Relaxed structures: RuCoNiSi6

A uniaxial stress strained RuCoNiSi6 along [1-100]. Positive strain is tensile. The atoms and the rest of the lattice relaxed, so that the only stress is the imposed one.

RuCoNiSi6 (P3m1), unstable to distortion according to a learned potential, relaxed in PBEsol:
{"group": "P3m1", "cell": {"a": 3.822, "c": 9.517}, "sites": [["Co", "1b", "1/3", "2/3", 0.6575], ["Ni", "1c", "2/3", "1/3", 0.3415], ["Ru", "1a", 0, 0, 0.0023], ["Si", "1a", 0, 0, 0.2581], ["Si", "1a", 0, 0, 0.7403], ["Si", "1b", "1/3", "2/3", 0.4204], ["Si", "1b", "1/3", "2/3", 0.8965], ["Si", "1c", "2/3", "1/3", 0.0948], ["Si", "1c", "2/3", "1/3", 0.5886]]}

RuCoNiSi6 (P3m1), -2% uniaxial strain along [1-100], relaxed in PBEsol:
{"group": "Cm", "cell": {"a": 6.488, "b": 3.854, "c": 9.574, "beta": 90.72}, "sites": [["Co", "2a", 0.3334, 0, 0.6575], ["Ni", "2a", 0.1661, 0.5, 0.3415], ["Ru", "2a", 0.0003, 0, 0.0023], ["Si", "2a", 0.0008, 0, 0.2573], ["Si", "2a", 0.1636, 0.5, 0.0971], ["Si", "2a", 0.1682, 0.5, 0.5871], ["Si", "2a", 0.3313, 0, 0.4217], ["Si", "2a", 0.3371, 0, 0.8946], ["Si", "2a", 0.4992, 0.5, 0.741]]}

RuCoNiSi6 (P3m1), -1% uniaxial strain along [1-100], relaxed in PBEsol:
{"group": "Cm", "cell": {"a": 6.554, "b": 3.839, "c": 9.541, "beta": 90.38}, "sites": [["Co", "2a", 0.3333, 0, 0.6575], ["Ni", "2a", 0.1664, 0.5, 0.3415], ["Ru", "2a", 0.0002, 0, 0.0023], ["Si", "2a", 0.0004, 0, 0.2578], ["Si", "2a", 0.1653, 0.5, 0.0957], ["Si", "2a", 0.1674, 0.5, 0.588], ["Si", "2a", 0.3323, 0, 0.4209], ["Si", "2a", 0.3352, 0, 0.8957], ["Si", "2a", 0.4996, 0.5, 0.7405]]}

RuCoNiSi6 (P3m1), +1% uniaxial strain along [1-100], relaxed in PBEsol:
{"group": "Cm", "cell": {"a": 6.686, "b": 3.803, "c": 9.497, "beta": 90.38}, "sites": [["Co", "2a", 0.1666, 0.5, 0.6576], ["Ni", "2a", 0.3332, 0, 0.3414], ["Ru", "2a", 0.0002, 0, 0.0023], ["Si", "2a", 0.0005, 0, 0.2584], ["Si", "2a", 0.1657, 0.5, 0.4199], ["Si", "2a", 0.1685, 0.5, 0.8972], ["Si", "2a", 0.3319, 0, 0.0939], ["Si", "2a", 0.334, 0, 0.5892], ["Si", "2a", 0.4995, 0.5, 0.7401]]}

RuCoNiSi6 (P3m1), +2% uniaxial strain along [1-100], relaxed in PBEsol:
{"group": "Cm", "cell": {"a": 6.752, "b": 3.779, "c": 9.491, "beta": 90.67}, "sites": [["Co", "2a", 0.167, 0.5, 0.6577], ["Ni", "2a", 0.3324, 0, 0.3413], ["Ru", "2a", 0.0004, 0, 0.0022], ["Si", "2a", 0.0008, 0, 0.2584], ["Si", "2a", 0.1639, 0.5, 0.4198], ["Si", "2a", 0.1708, 0.5, 0.8975], ["Si", "2a", 0.33, 0, 0.0937], ["Si", "2a", 0.3355, 0, 0.5892], ["Si", "2a", 0.4992, 0.5, 0.7401]]}

RuCoNiSi6 (P3m1), +2% uniaxial strain along [1-100], other dimensions held, relaxed in PBEsol:
{"group": "Cm", "cell": {"a": 6.752, "b": 3.822, "c": 9.517, "beta": 90.0}, "sites": [["Co", "2a", 0.1673, 0.5, 0.3423], ["Ni", "2a", 0.3325, 0, 0.6587], ["Ru", "2a", 0, 0, 0.9977], ["Si", "2a", 0.0006, 0, 0.7415], ["Si", "2a", 0.1643, 0.5, 0.5804], ["Si", "2a", 0.1697, 0.5, 0.1021], ["Si", "2a", 0.3303, 0, 0.9073], ["Si", "2a", 0.3357, 0, 0.4103], ["Si", "2a", 0.4994, 0.5, 0.2599]]}
